Crystal record: Li4GaBr5 (I4/m)

This crystal was derived from K4GaBr5 (I4) by replacing K by Li.

We optimised the atoms and lattice with plane-wave HSE06 in our DFT code, keeping the symmetry. We then ran PBEsol+SOC (GPAW) on the result. For comparison we relaxed it with r2SCAN (our DFT code).

Computing times, on virtual CPUs of a shared AMD EPYC server
Method | k-points | One run
HSE06 (our DFT code) | 5×5×5 | 70 s on 2 CPUs
r2SCAN (our DFT code) | 5×5×5 | 33 s on 1 CPU
PBEsol+SOC (GPAW) | 5×5×5 | not given
LAK (VASP) | 5×5×5 | not given
TASK (VASP) | 5×5×5 | not given
r2SCAN0 (our DFT code) | 3×3×3 | 56 s on 1 CPU
One run is the wall time to compute the 10-atom cell from scratch, at fixed geometry with those k-points, plus any analysis of its bands, orbitals and charges, which differs between methods. Semilocal runs correct the energies, forces and stresses of r2SCAN0 (our DFT code) for a coarse k-mesh, and a single run's time leaves them out.

A machine-learned potential finds that this structure, once disturbed, distorts and gains at least 7 meV per atom. The formation energy's elemental references include the Br2 molecule.

Property | HSE06 | r2SCAN | PBEsol+SOC
Band gap (eV) | 3.38 | 2.94 | 2.54
Formation energy (eV/atom) | −1.448 | −1.544 | n/a
Volume per atom (Å³) | 23.20 | 23.05 | n/a
Harmonic-mean electron mass (m_e) | n/a | 0.387 | n/a

At 0 K, HSE06 finds it unstable, with imaginary vibration at the zone centre (down to 83i cm⁻¹), though PBEsol in the program GPAW finds no imaginary vibration at the zone centre.

The crystal is tetragonal (I4/m). Its primitive cell in JSON:
{"lattice_angstrom": [[-4.4624, 4.4624, -2.9124], [4.4624, -4.4624, -2.9124], [-4.4624, -4.4624, 2.9124]], "species": ["Li", "Li", "Li", "Li", "Ga", "Br", "Br", "Br", "Br", "Br"], "fractional": [[0.1021, 0.2977, 0.4074], [0.6947, 0.1021, 0.8044], [0.8903, 0.6947, 0.5926], [0.2977, 0.8903, 0.1956], [0.4962, 0.4962, 0.0], [0.9962, 0.9962, 0.0], [0.6128, 0.8176, 0.4379], [0.1748, 0.6128, 0.7952], [0.3796, 0.1748, 0.5621], [0.8176, 0.3796, 0.2048]]}